Crystal record: Ge2NiH6 (P-3m1)

Ge2NiH6 was modelled from Sn2NiF6 (P-3) by replacing Sn by Ge, then replacing F by H.

We optimised the atoms and lattice with plane-wave rVV10 in our DFT code, keeping the symmetry.

Computing times, on virtual CPUs of a shared AMD EPYC server
Method | k-points | One run
rVV10 (our DFT code) | 7×7×8 | 15 s on 1 CPU
r2SCAN+SOC (VASP) | 7×7×8 | not given
HSEsol (our DFT code) | 4×4×5 | 30 s on 1 CPU
HSE06 (VASP) | 4×4×5 | not given
PBEsol+DMFT (w2dynamics) | 10×8×8 | not given
One run is the wall time to compute the 9-atom cell from scratch, at fixed geometry with those k-points, plus any analysis of its bands, orbitals and charges, which differs between methods. DMFT's k-points and times are for primitive cells, which can have fewer atoms, and one run covers its bands and all the iterations of its loop.

A machine-learned potential finds that this structure, once disturbed, distorts and gains at least 158 meV per atom. The properties listed below are for a state with no moment on Ni. The density of states is a broadened average over interpolated bands, and can be 20% or more from the value at the Fermi level itself. The geometry comes from the rVV10 functional, which tends to make lattice constants too large, by up to about 3%.

Method | Formation energy (eV/atom) | Volume per atom (Å³) | Density of states at E_F (states/eV per atom) | Highest phonon at Γ (cm⁻¹)
rVV10 | 0.438 | 10.09 | 0.25 | 1225

It has no band gap in rVV10, and the states at the Fermi level are mainly Ge p and Ni d. LDA in the program VASP has no result, as its relaxation didn't settle in 14 steps. Local-orbital LDA in the program CP2K has no result, as its relaxation didn't settle in 14 steps. Dynamical mean-field theory (PBEsol+DMFT in w2dynamics; U = 8.9 eV and J = 0.93 eV on Ni d) describes the paramagnet at 600 K. Such results depend on U and J. The paramagnet is a Fermi liquid. It has a mass enhancement of 1.1 and no large unscreened d moment.

At 0 K, rVV10 finds it unstable against strain. In rVV10 it is unstable against its elements.

The crystal is trigonal, P-3m1 (No. 164), with a = 5.271 Å, c = 3.774 Å. Its sites are H 6i (0.1480, 0.2961, 0.241); Ni 1a (0, 0, 0); Ge 2d (1/3, 2/3, 0.003).